Relaxed structures: SrSiO3

In SrSiO3, one Sr atom in 6 (site 2 of 2) was replaced by Na, K or Lu. All runs used one cell of 30 atoms, in which the atoms and the lattice relaxed.

SrSiO3 (C2/c), relaxed in r2SCAN+rVV10:
{"group": "C2/c", "cell": {"a": 12.279, "b": 7.113, "c": 10.87, "beta": 111.54}, "sites": [["O", "4e", 0, 0.3676, 0.25], ["O", "8f", 0.0473, 0.0643, 0.8896], ["O", "8f", 0.1073, 0.3098, 0.7483], ["O", "8f", 0.1271, 0.4078, 0.1044], ["O", "8f", 0.2231, 0.4053, 0.3848], ["Si", "4e", 0, 0.1671, 0.75], ["Si", "8f", 0.1245, 0.4576, 0.2463], ["Sr", "4c", 0.25, 0.25, 0], ["Sr", "8f", 0.0864, 0.2416, 0.4991]]}

Na substituting for Sr (site 2 of 2) in SrSiO3 (C2/c), 1 in 6, spin-polarized, relaxed in r2SCAN:
30
Lattice="6.1789 -3.5865 0.0073 6.1801 3.5886 0.0104 -3.9958 0.0038 10.0895" pbc="T T T"
Sr 5.098 -1.873 0.014
O 7.293 -0.673 1.06
O 5.158 3.13 1.117
O 2.996 -0.7 1.172
Si 6.706 -0.292 2.502
O 3.856 1.36 2.506
O 6.494 1.362 2.479
Si 5.175 2.385 2.529
O 5.177 -0.938 2.568
Si 3.645 -0.295 2.578
O 7.461 -0.619 3.857
O 5.196 3.098 3.942
O 2.951 -0.594 3.976
Sr 1.08 -1.772 5.048
Na 5.34 -2.064 5.062
Sr 3.097 1.882 5.065
O 5.324 0.768 6.135
O 3.082 -3.138 6.189
O 0.986 0.667 6.219
O 4.516 -1.35 7.517
Si 4.724 0.296 7.529
Si 3.197 -2.357 7.561
O 1.868 -1.347 7.633
Si 1.638 0.307 7.619
O 3.183 0.942 7.612
O 5.393 0.643 8.941
O 3.252 -3.093 8.98
O 1.026 0.672 9.051
Sr 5.276 -1.783 10.101
Sr 3.263 1.878 10.088

Na substituting for Sr (site 2 of 2) in SrSiO3 (C2/c), 1 in 6, spin-polarized, relaxed in PBEsol:
30
Lattice="6.1668 -3.5793 0.0044 6.1648 3.5759 0.0052 -3.9935 0.0022 10.0639" pbc="T T T"
Sr 5.089 -1.861 0.016
O 7.276 -0.676 1.032
O 2.991 -0.705 1.14
O 5.147 3.129 1.098
Si 6.701 -0.299 2.489
O 3.83 1.362 2.485
O 6.494 1.366 2.464
Si 5.161 2.381 2.516
O 5.165 -0.955 2.558
Si 3.627 -0.303 2.562
O 7.458 -0.614 3.854
O 5.178 3.079 3.947
O 2.929 -0.592 3.967
Na 5.33 -2.043 5.04
Sr 1.081 -1.779 5.034
Sr 3.087 1.865 5.045
O 5.311 0.774 6.11
O 3.049 -3.148 6.166
O 0.994 0.658 6.175
Si 3.18 -2.366 7.545
O 4.512 -1.362 7.492
Si 4.717 0.294 7.51
O 1.842 -1.356 7.622
Si 1.625 0.306 7.597
O 3.173 0.953 7.597
O 5.378 0.631 8.938
O 3.241 -3.095 8.977
O 1.007 0.678 9.033
Sr 5.253 -1.781 10.067
Sr 3.247 1.865 10.06

Na substituting for Sr (site 2 of 2) in SrSiO3 (C2/c), 1 in 6, spin-polarized, relaxed in r2SCAN+rVV10:
30
Lattice="6.1434 -3.5577 0.0057 6.1487 3.5668 0.007 -3.9782 -0.0012 10.0726" pbc="T T T"
Sr 5.075 -1.846 0.012
Sr 9.22 -1.768 0.008
O 7.258 -0.665 1.05
O 5.128 3.118 1.11
O 2.97 -0.693 1.169
Si 6.676 -0.293 2.495
O 3.83 1.358 2.507
O 6.466 1.362 2.478
Si 5.147 2.383 2.526
O 5.149 -0.941 2.559
Si 3.619 -0.297 2.576
O 7.426 -0.62 3.852
O 5.171 3.097 3.938
O 2.938 -0.595 3.979
Na 5.297 -2.008 5.049
Sr 1.073 -1.764 5.039
Sr 3.084 1.855 5.053
O 5.295 0.751 6.106
O 3.054 -3.129 6.174
O 0.967 0.672 6.203
Si 3.172 -2.353 7.547
O 4.495 -1.353 7.501
Si 4.703 0.292 7.507
O 1.845 -1.342 7.615
Si 1.619 0.31 7.602
O 3.165 0.941 7.591
O 5.37 0.643 8.919
O 3.226 -3.082 8.969
O 1.019 0.671 9.04
Sr 3.239 1.853 10.07

K substituting for Sr (site 2 of 2) in SrSiO3 (C2/c), 1 in 6, spin-polarized, relaxed in r2SCAN:
30
Lattice="6.2098 -3.6535 0.0083 6.1761 3.5953 0.0022 -4.0105 0.0103 10.1938" pbc="T T T"
Sr 5.123 -1.924 0.043
O 7.321 -0.697 1.031
O 3.01 -0.737 1.15
O 5.159 3.147 1.156
O 6.511 1.343 2.446
O 5.2 -0.936 2.533
Si 6.744 -0.309 2.476
O 3.85 1.332 2.47
Si 5.177 2.337 2.53
Si 3.651 -0.321 2.557
O 7.522 -0.621 3.824
O 2.945 -0.616 3.95
O 5.183 2.968 3.984
K 5.285 -1.934 5.085
Sr 1.097 -1.814 5.102
Sr 3.078 1.899 5.112
O 3.024 -3.206 6.32
O 1.091 0.599 6.28
O 5.339 0.736 6.254
O 4.49 -1.393 7.648
Si 4.735 0.253 7.643
Si 3.175 -2.417 7.686
Si 1.667 0.266 7.723
O 3.204 0.913 7.738
O 1.864 -1.385 7.78
O 3.248 -3.156 9.104
O 5.416 0.592 9.052
O 1.005 0.686 9.116
Sr 5.277 -1.833 10.188
Sr 3.256 1.887 10.182

K substituting for Sr (site 2 of 2) in SrSiO3 (C2/c), 1 in 6, spin-polarized, relaxed in PBEsol:
30
Lattice="6.1937 -3.6417 0.0051 6.1584 3.5808 -0.0019 -4.0054 0.0098 10.1644" pbc="T T T"
Sr 5.109 -1.911 0.04
O 7.305 -0.699 1.009
O 3.001 -0.745 1.123
O 5.146 3.145 1.135
O 6.509 1.348 2.433
O 5.186 -0.951 2.522
Si 3.632 -0.326 2.542
Si 6.734 -0.313 2.466
O 3.821 1.336 2.45
Si 5.161 2.336 2.519
O 7.508 -0.619 3.826
O 2.928 -0.616 3.946
O 5.165 2.954 3.988
K 5.27 -1.93 5.069
Sr 1.09 -1.807 5.085
Sr 3.07 1.879 5.091
O 1.089 0.59 6.234
O 5.324 0.739 6.221
O 3.006 -3.206 6.287
O 4.485 -1.397 7.626
Si 4.724 0.259 7.621
Si 3.16 -2.419 7.664
Si 1.649 0.27 7.694
O 3.19 0.93 7.718
O 1.837 -1.391 7.759
O 5.4 0.589 9.043
O 3.236 -3.154 9.092
O 0.988 0.69 9.096
Sr 3.236 1.872 10.15
Sr 5.258 -1.826 10.152

K substituting for Sr (site 2 of 2) in SrSiO3 (C2/c), 1 in 6, spin-polarized, relaxed in r2SCAN+rVV10:
30
Lattice="6.1718 -3.6284 0.0067 6.1396 3.5727 0.0001 -3.9893 0.0087 10.1761" pbc="T T T"
Sr 5.095 -1.899 0.039
O 7.281 -0.686 1.019
O 2.984 -0.734 1.148
O 5.127 3.136 1.147
O 6.481 1.343 2.447
O 5.171 -0.938 2.527
Si 6.712 -0.308 2.47
O 3.82 1.331 2.471
Si 5.147 2.336 2.526
Si 3.624 -0.322 2.554
O 7.486 -0.622 3.818
O 2.928 -0.616 3.953
O 5.153 2.967 3.981
K 5.245 -1.907 5.074
Sr 1.09 -1.806 5.092
Sr 3.066 1.871 5.101
O 5.306 0.731 6.23
O 3.007 -3.199 6.303
O 1.064 0.6 6.265
O 4.469 -1.39 7.634
Si 4.71 0.255 7.624
Si 3.155 -2.412 7.67
Si 1.643 0.266 7.706
O 3.178 0.914 7.717
O 1.841 -1.384 7.756
O 5.385 0.597 9.034
O 3.223 -3.143 9.09
O 0.993 0.677 9.107
Sr 5.242 -1.821 10.171
Sr 3.228 1.863 10.162

Lu substituting for Sr (site 2 of 2) in SrSiO3 (C2/c), 1 in 6, relaxed in r2SCAN:
30
Lattice="6.1138 -3.4543 -0.0015 6.1811 3.5703 0.0035 -3.9877 -0.0307 10.0643" pbc="T T T"
Sr 3.095 1.774 0.016
Sr 7.244 1.878 0.015
O 7.298 -0.592 1.116
O 5.145 3.063 1.095
O 2.902 -0.578 1.233
O 5.125 -0.945 2.529
Si 6.658 -0.288 2.541
Si 3.605 -0.269 2.627
O 6.466 1.379 2.624
Si 5.168 2.439 2.556
O 3.856 1.401 2.669
O -0.947 -0.256 3.907
O 7.141 -0.742 4.012
O 3.16 -0.689 4.119
Lu 5.212 -1.78 5.032
Sr 7.249 1.822 5.031
Sr 3.08 1.882 5.043
O 5.286 0.55 5.949
O 3.337 -2.937 6.02
O 0.786 0.758 6.192
O 1.846 -1.302 7.431
Si 4.703 0.359 7.44
O 3.131 0.972 7.423
Si 3.194 -2.299 7.49
O 4.529 -1.3 7.508
Si 1.575 0.351 7.544
O 5.331 0.79 8.838
O 3.153 -3.025 8.901
O 1.058 0.635 9.023
Sr 1.071 -1.814 10.036

Lu substituting for Sr (site 2 of 2) in SrSiO3 (C2/c), 1 in 6, relaxed in PBEsol:
30
Lattice="6.0883 -3.4463 -0.004 6.1496 3.5521 0.0004 -3.9738 -0.0282 10.0446" pbc="T T T"
Sr 3.078 1.764 0.014
Sr 7.205 1.859 0.01
O 7.266 -0.598 1.095
O 5.119 3.056 1.071
O 2.891 -0.586 1.204
O 5.103 -0.969 2.536
Si 6.64 -0.295 2.535
Si 5.144 2.439 2.544
Si 3.577 -0.277 2.616
O 6.454 1.382 2.613
O 3.819 1.401 2.657
O -0.942 -0.246 3.912
O 7.121 -0.738 4.019
O 3.13 -0.691 4.119
Lu 5.181 -1.766 5.021
Sr 7.209 1.814 5.017
Sr 3.067 1.862 5.029
O 5.266 0.553 5.923
O 3.308 -2.941 5.989
O 0.771 0.755 6.164
O 1.814 -1.312 7.418
Si 4.688 0.358 7.426
O 3.112 0.983 7.408
Si 3.175 -2.307 7.472
O 4.526 -1.313 7.476
Si 1.552 0.35 7.53
O 5.307 0.775 8.841
O 3.14 -3.021 8.9
O 1.042 0.634 9.019
Sr 1.068 -1.802 10.017

Lu substituting for Sr (site 2 of 2) in SrSiO3 (C2/c), 1 in 6, relaxed in r2SCAN+rVV10:
30
Lattice="6.0842 -3.439 -0.0014 6.1504 3.5533 0.0044 -3.9674 -0.0291 10.0388" pbc="T T T"
Sr 3.079 1.767 0.015
Sr 7.204 1.862 0.014
O 7.255 -0.595 1.104
O 5.12 3.056 1.088
O 2.886 -0.584 1.224
O 5.099 -0.951 2.538
Si 6.631 -0.291 2.536
Si 5.142 2.434 2.548
Si 3.579 -0.271 2.622
O 6.439 1.376 2.614
O 3.829 1.396 2.656
O -0.944 -0.253 3.902
O 7.116 -0.737 4.006
O 3.137 -0.682 4.118
Lu 5.183 -1.763 5.019
Sr 7.212 1.816 5.019
Sr 3.07 1.868 5.03
O 5.262 0.55 5.926
O 3.313 -2.927 5.998
O 0.782 0.76 6.173
O 1.832 -1.298 7.418
Si 4.689 0.359 7.422
O 3.12 0.975 7.409
Si 3.179 -2.295 7.471
O 4.516 -1.3 7.481
Si 1.564 0.354 7.527
O 5.315 0.781 8.822
O 3.143 -3.014 8.885
O 1.052 0.639 9.007
Sr 1.071 -1.797 10.013
